Relaxed structures: In3AlP3As

Hydrostatic pressure was applied to In3AlP3As. The atoms and the lattice relaxed at each pressure.

In3AlP3As (Amm2), at 1 GPa, relaxed in PBE (VASP):
{"group": "Amm2", "cell": {"a": 3.842, "b": 10.936, "c": 7.77}, "sites": [["Al", "2b", 0.5, 0, 0.518], ["As", "2a", 0, 0, 0.2731], ["In", "2b", 0.5, 0, 0.9988], ["In", "4d", 0, 0.2462, 0.7437], ["P", "2a", 0, 0, 0.7354], ["P", "4e", 0.5, 0.2338, 0.4937]]}

In3AlP3As (Amm2), at 2 GPa, relaxed in PBE (VASP):
{"group": "Amm2", "cell": {"a": 3.826, "b": 10.892, "c": 7.737}, "sites": [["Al", "2b", 0.5, 0, 0.5178], ["As", "2a", 0, 0, 0.2736], ["In", "2b", 0.5, 0, 0.9989], ["In", "4d", 0, 0.2463, 0.7435], ["P", "2a", 0, 0, 0.7355], ["P", "4e", 0.5, 0.2347, 0.4936]]}

In3AlP3As (Amm2), at 3 GPa, relaxed in PBE (VASP):
{"group": "Amm2", "cell": {"a": 3.811, "b": 10.847, "c": 7.707}, "sites": [["Al", "2b", 0.5, 0, 0.5178], ["As", "2a", 0, 0, 0.274], ["In", "2b", 0.5, 0, 0.9991], ["In", "4d", 0, 0.2463, 0.7432], ["P", "2a", 0, 0, 0.7358], ["P", "4e", 0.5, 0.2353, 0.4934]]}
